Relaxed structures: Ti4AlSi3

In Ti4AlSi3, one Si atom in 12 (next to 2 Al, 2 Si and 8 Ti) was replaced by Ga or As. All runs used one cell of 32 atoms, in which the atoms and the lattice relaxed.

Ga substituting for Si (next to 2 Al, 2 Si and 8 Ti) in Ti4AlSi3 (I4/mmm), 1 in 12, relaxed in PBEsol (VASP):
{"group": "Cmmm", "cell": {"a": 10.905, "b": 10.916, "c": 7.743}, "sites": [["Al", "4g", 0.2488, 0.5, 0], ["Al", "4j", 0, 0.2483, 0.5], ["Ga", "2b", 0, 0.5, 0], ["Si", "2a", 0, 0, 0], ["Si", "2c", 0, 0.5, 0.5], ["Si", "2d", 0, 0, 0.5], ["Si", "4e", 0.25, 0.25, 0], ["Si", "4f", 0.25, 0.25, 0.5], ["Si", "4h", 0.2484, 0, 0.5], ["Si", "4i", 0, 0.2504, 0], ["Ti", "16r", 0.1244, 0.1243, 0.2492], ["Ti", "16r", 0.1262, 0.3738, 0.2542]]}

As substituting for Si (next to 2 Al, 2 Si and 8 Ti) in Ti4AlSi3 (I4/mmm), 1 in 12, relaxed in PBEsol (VASP):
{"group": "Cmmm", "cell": {"a": 10.935, "b": 10.943, "c": 7.716}, "sites": [["Al", "4g", 0.2447, 0, 0], ["Al", "4j", 0, 0.251, 0.5], ["As", "2b", 0, 0.5, 0], ["Si", "2a", 0, 0, 0], ["Si", "2c", 0, 0.5, 0.5], ["Si", "2d", 0, 0, 0.5], ["Si", "4e", 0.25, 0.25, 0], ["Si", "4f", 0.25, 0.25, 0.5], ["Si", "4h", 0.2487, 0.5, 0.5], ["Si", "4i", 0, 0.2412, 0], ["Ti", "16r", 0.1251, 0.1249, 0.2527], ["Ti", "16r", 0.1256, 0.3743, 0.2497]]}

As substituting for Si (next to 2 Al, 2 Si and 8 Ti) in Ti4AlSi3 (I4/mmm), 1 in 12, relaxed in r2SCAN (VASP):
{"group": "Cmmm", "cell": {"a": 11.003, "b": 11.012, "c": 7.775}, "sites": [["Al", "4g", 0.2445, 0, 0], ["Al", "4j", 0, 0.251, 0.5], ["As", "2b", 0, 0.5, 0], ["Si", "2a", 0, 0, 0], ["Si", "2c", 0, 0.5, 0.5], ["Si", "2d", 0, 0, 0.5], ["Si", "4e", 0.25, 0.25, 0], ["Si", "4f", 0.25, 0.25, 0.5], ["Si", "4h", 0.2487, 0.5, 0.5], ["Si", "4i", 0, 0.2401, 0], ["Ti", "16r", 0.1252, 0.1249, 0.2527], ["Ti", "16r", 0.1256, 0.3743, 0.25]]}
